Relaxed structures: Mg2CdZn3O6

Biaxial strain was applied to Mg2CdZn3O6 in the (11-20) plane. Positive strain is tensile. The atoms and the rest of the lattice relaxed, so that the only stress is the imposed one.

Mg2CdZn3O6 (P3m1), -2.4% biaxial strain in the (11-20) plane, relaxed in PBEsol:
{"group": "Cm", "cell": {"a": 5.157, "b": 3.117, "c": 14.67, "beta": 90.0}, "sites": [["Cd", "2a", 0.333, 0, 0.666], ["Mg", "2a", 0.0067, 0, 0.4887], ["Mg", "2a", 0.497, 0.5, 0.0057], ["O", "2a", 0.0019, 0, 0.2471], ["O", "2a", 0.1634, 0.5, 0.084], ["O", "2a", 0.1725, 0.5, 0.5655], ["O", "2a", 0.3308, 0, 0.9274], ["O", "2a", 0.3403, 0, 0.4102], ["O", "2a", 0.4917, 0.5, 0.7661], ["Zn", "2a", 0.1589, 0.5, 0.8451], ["Zn", "2a", 0.1692, 0.5, 0.3281], ["Zn", "2a", 0.3345, 0, 0.1661]]}

Mg2CdZn3O6 (P3m1), -1.2% biaxial strain in the (11-20) plane, relaxed in PBEsol:
{"group": "Cm", "cell": {"a": 5.221, "b": 3.083, "c": 14.851, "beta": 90.0}, "sites": [["Cd", "2a", 0.3331, 0, 0.666], ["Mg", "2a", 0.0036, 0, 0.4888], ["Mg", "2a", 0.4985, 0.5, 0.0056], ["O", "2a", 0.001, 0, 0.2471], ["O", "2a", 0.165, 0.5, 0.084], ["O", "2a", 0.1698, 0.5, 0.5656], ["O", "2a", 0.3321, 0, 0.9273], ["O", "2a", 0.337, 0, 0.4102], ["O", "2a", 0.4955, 0.5, 0.766], ["Zn", "2a", 0.1624, 0.5, 0.845], ["Zn", "2a", 0.168, 0.5, 0.3282], ["Zn", "2a", 0.3341, 0, 0.1661]]}

Mg2CdZn3O6 (P3m1), +1.2% biaxial strain in the (11-20) plane, relaxed in PBEsol:
{"group": "Cm", "cell": {"a": 5.348, "b": 3.022, "c": 15.211, "beta": 90.0}, "sites": [["Cd", "2a", 0.1663, 0.5, 0.334], ["Mg", "2a", 0.0038, 0, 0.511], ["Mg", "2a", 0.4984, 0.5, 0.9945], ["O", "2a", 0.0011, 0, 0.7528], ["O", "2a", 0.1654, 0.5, 0.0729], ["O", "2a", 0.1707, 0.5, 0.5896], ["O", "2a", 0.3315, 0, 0.916], ["O", "2a", 0.3367, 0, 0.4341], ["O", "2a", 0.4951, 0.5, 0.2343], ["Zn", "2a", 0.1676, 0.5, 0.8339], ["Zn", "2a", 0.3288, 0, 0.1552], ["Zn", "2a", 0.3346, 0, 0.6717]]}

Mg2CdZn3O6 (P3m1), +2.4% biaxial strain in the (11-20) plane, relaxed in PBEsol:
{"group": "Cm", "cell": {"a": 5.411, "b": 2.996, "c": 15.392, "beta": 90.0}, "sites": [["Cd", "2a", 0.1656, 0.5, 0.334], ["Mg", "2a", 0.0081, 0, 0.5108], ["Mg", "2a", 0.4967, 0.5, 0.9946], ["O", "2a", 0.0025, 0, 0.7528], ["O", "2a", 0.1644, 0.5, 0.073], ["O", "2a", 0.1756, 0.5, 0.5895], ["O", "2a", 0.3293, 0, 0.9161], ["O", "2a", 0.3407, 0, 0.4338], ["O", "2a", 0.4891, 0.5, 0.2345], ["Zn", "2a", 0.1692, 0.5, 0.8339], ["Zn", "2a", 0.323, 0, 0.1555], ["Zn", "2a", 0.3357, 0, 0.6716]]}

Mg2CdZn3O6 (P3m1), +2.4% biaxial strain in the (11-20) plane, other dimensions held, relaxed in PBEsol:
{"group": "Cm", "cell": {"a": 5.411, "b": 3.051, "c": 15.392, "beta": 90.0}, "sites": [["Cd", "2a", 0.1659, 0.5, 0.3339], ["Mg", "2a", 0.005, 0, 0.5107], ["Mg", "2a", 0.498, 0.5, 0.9947], ["O", "2a", 0.0015, 0, 0.7527], ["O", "2a", 0.1654, 0.5, 0.0732], ["O", "2a", 0.1722, 0.5, 0.5896], ["O", "2a", 0.3308, 0, 0.9159], ["O", "2a", 0.338, 0, 0.4336], ["O", "2a", 0.493, 0.5, 0.2346], ["Zn", "2a", 0.1682, 0.5, 0.8338], ["Zn", "2a", 0.3271, 0, 0.1556], ["Zn", "2a", 0.3349, 0, 0.6717]]}
